Ru3MoN2 (P3m1)

This crystal was derived from Ta3MoN2 (P3m1; itself made from Ta2N by substitution) by replacing Ta by Ru.

r2SCAN: meta-GGA DFT (our DFT code), gave the structure
HSE06: hybrid DFT (our DFT code), relaxed for itself
PBEsol: plane-wave DFT (our DFT code), relaxed for itself
PET-MAD-S 1.6: machine-learned potential, relaxed for itself

Computing times, on virtual CPUs of a shared AMD EPYC server
Method | k-points | One run
r2SCAN (our DFT code) | 14×14×4 | 49 s on 1 CPU
r2SCAN (VASP) | 14×14×4 | not given
PBEsol (our DFT code) | 14×14×4 | 36 s on 1 CPU
r2SCAN+rVV10 (our DFT code) | 14×14×4 | 28 s on 1 CPU
MS1 (VASP) | 14×14×4 | not given
HSE06 (our DFT code) | 11×11×3 | 79 s on 2 CPUs
PET-MAD-S 1.6 | n/a | under 1 s on 1 CPU
PBEsol+DMFT (w2dynamics) | 18×18×4 | not given
One run is the wall time to compute the 6-atom cell from scratch, at fixed geometry with those k-points, plus any analysis of its bands, orbitals and charges, which differs between methods. DMFT's k-points and times are for primitive cells, which can have fewer atoms, and one run covers its bands and all the iterations of its loop.

A machine-learned potential finds that this structure, once disturbed, distorts and gains at least 197 meV per atom. HSE06 tends to make a metal's bands too wide and its moments too large, so a GGA is often nearer to measurement. The density of states is a broadened average over interpolated bands, and can be 20% or more from the value at the Fermi level itself.

The crystal is trigonal (P3m1). Its primitive cell in fractional coordinates:
a, b, c = 2.764, 2.764, 10.204 Å; α, β, γ = 90°, 90°, 120°
N 0.3333 0.6667 0.004
N 0.3333 0.6667 0.4949
Mo 0 0 0.8621
Ru 0 0 0.3631
Ru 0.6667 0.3333 0.14
Ru 0.6667 0.3333 0.6358

Property | r2SCAN | HSE06 | PBEsol | PET-MAD-S 1.6
Formation energy (eV/atom) | 0.346 | 0.444 | 0.291 | 0.299
Volume per atom (Å³) | 11.25 | 11.04 | 11.05 | 11.23
Density of states at E_F (states/eV per atom) | 0.73 | 0.52 | 0.76 | n/a
Highest phonon at Γ (cm⁻¹) | n/a | 520 | 505 | 582

It has no band gap in r2SCAN, and the states at the Fermi level are mainly Ru d. It has none in HSE06 either. Local-orbital PBEsol in the program SIESTA disagrees on the formation energy, giving 0.144 eV/atom. Dynamical mean-field theory (PBEsol+DMFT in w2dynamics; U = 3.7 eV and J = 0.53 eV on Mo d; U = 4.8 eV and J = 0.62 eV on Ru d; a static U of 6 eV on N p) describes the paramagnet at 600 K. Such results depend on U and J, and some true Mott insulators stay metals. The paramagnet is a Fermi liquid. It has a mass enhancement of 1.2 and no large unscreened d moment.

At 0 K, r2SCAN finds a vibration that is very soft or unstable. In r2SCAN it is unstable against its elements.